Relaxed structures: Rb2LiLuCl6

One point defect at a time was put into Rb2LiLuCl6: Li vacancy; Cl vacancy; Lu vacancy. The perfect cell has 40 atoms. Its lattice was held, and the atoms relaxed.

Rb2LiLuCl6 (Fm-3m), relaxed in PBEsol:
{"group": "Fm-3m", "cell": {"a": 10.157}, "sites": [["Cl", "24e", 0, 0, 0.2488], ["Li", "4a", 0, 0, 0], ["Lu", "4b", 0, 0, 0.5], ["Rb", "8c", 0.25, 0.25, 0.25]]}

A neutral Li vacancy in Rb2LiLuCl6 (Fm-3m), 40-atom cell, spin-polarized, relaxed in PBEsol:
39
Lattice="0 0 10.1573 10.1573 0 0 0 10.1573 0" pbc="T T T"
Cl 2.564 5.079 0.057
Cl 5.082 7.614 0.381
Cl 5.078 0.386 2.534
Rb 2.455 2.517 2.477
Rb 7.73 2.486 2.463
Cl 5.147 4.639 2.544
Rb 2.444 7.677 2.502
Rb 7.713 7.675 2.496
Cl 0.008 10.15 2.544
Cl 10.094 5.087 2.552
Cl 5.083 7.605 4.628
Cl 2.526 5.068 4.994
Cl 2.565 0.001 5.076
Cl -0.001 2.559 5.061
Li 0.002 5.077 5.071
Lu 5.081 5.077 5.071
Cl 7.637 5.086 5.148
Cl 0.006 7.596 5.081
Lu 0.002 10.156 5.071
Li 5.081 10.156 5.071
Cl 7.597 10.154 5.066
Cl 5.079 2.549 5.514
Cl 10.155 0.005 7.598
Rb 2.45 2.479 7.646
Rb 7.719 2.478 7.64
Cl 0.068 5.068 7.591
Cl 5.015 5.516 7.599
Cl 5.084 9.769 7.608
Rb 7.707 7.638 7.665
Rb 2.433 7.668 7.679
Cl 5.08 2.54 9.761
Lu 0.002 5.077 10.15
Li 5.081 5.077 10.15
Cl 7.598 5.075 10.085
Cl 10.156 7.604 10.146
Cl 2.552 10.156 10.147
Lu 5.081 10.156 10.15
Cl 0.006 2.55 10.153
Cl 7.61 10.156 10.152

A neutral Cl vacancy in Rb2LiLuCl6 (Fm-3m), 40-atom cell, spin-polarized, relaxed in PBEsol:
{"group": "P4mm", "cell": {"a": 10.157, "c": 10.157}, "sites": [["Cl", "1a", 0, 0, 0.2497], ["Cl", "1a", 0, 0, 0.7522], ["Cl", "1b", 0.5, 0.5, 0.7485], ["Cl", "2c", 0, 0.5, 0.252], ["Cl", "2c", 0, 0.5, 0.7498], ["Cl", "4e", 0, 0.2489, 0.9998], ["Cl", "4e", 0, 0.2512, 0.5015], ["Cl", "4f", 0.2494, 0.5, 0.4946], ["Cl", "4f", 0.2523, 0.5, 0.0055], ["Li", "1a", 0, 0, 0.0003], ["Li", "1b", 0.5, 0.5, 0.9946], ["Li", "2c", 0, 0.5, 0.4995], ["Lu", "1a", 0, 0, 0.5012], ["Lu", "1b", 0.5, 0.5, 0.4925], ["Lu", "2c", 0, 0.5, 0.0015], ["Rb", "4d", 0.2486, 0.2486, 0.2505], ["Rb", "4d", 0.2508, 0.2508, 0.7497]]}

A neutral Lu vacancy in Rb2LiLuCl6 (Fm-3m), 40-atom cell, spin-polarized, relaxed in PBEsol:
39
Lattice="0 0 10.1573 10.1573 0 0 0 10.1573 0" pbc="T T T"
Li 10.122 0.026 0.009
Lu 0.059 5.002 0.007
Lu 5.139 10.109 0.002
Cl 7.65 10.084 0.299
Cl 0.061 2.496 0.358
Rb 2.552 7.633 2.193
Cl 5.097 5.063 2.36
Rb 2.679 2.539 2.527
Rb 7.638 7.467 2.509
Cl 0.158 5.322 2.583
Cl 0.201 9.853 2.587
Cl 4.854 10.052 2.572
Rb 7.416 2.701 2.674
Cl 0.032 2.555 4.814
Cl 7.544 10.033 4.868
Cl 3.132 5.852 4.998
Cl 4.615 7.176 5.012
Li 4.999 0.409 5.077
Cl 4.895 2.667 5.066
Li 9.739 5.104 5.078
Cl 7.489 5.211 5.052
Lu 10.12 10.145 5.115
Cl 0.008 7.594 5.433
Cl 2.52 10.112 5.363
Rb 7.387 2.752 7.358
Cl 9.87 0.319 7.638
Rb 2.703 2.524 7.64
Cl 0.148 4.785 7.592
Rb 7.597 7.441 7.649
Cl 5.295 10.017 7.587
Cl 5.047 5.112 7.745
Rb 2.55 7.631 7.79
Cl 0.025 7.569 9.931
Cl 2.568 10.136 9.969
Cl 5.131 2.475 10.119
Cl 2.6 5.032 10.148
Li 5.164 4.997 10.129
Cl 7.691 5.023 10.133
Cl 5.115 7.566 10.153
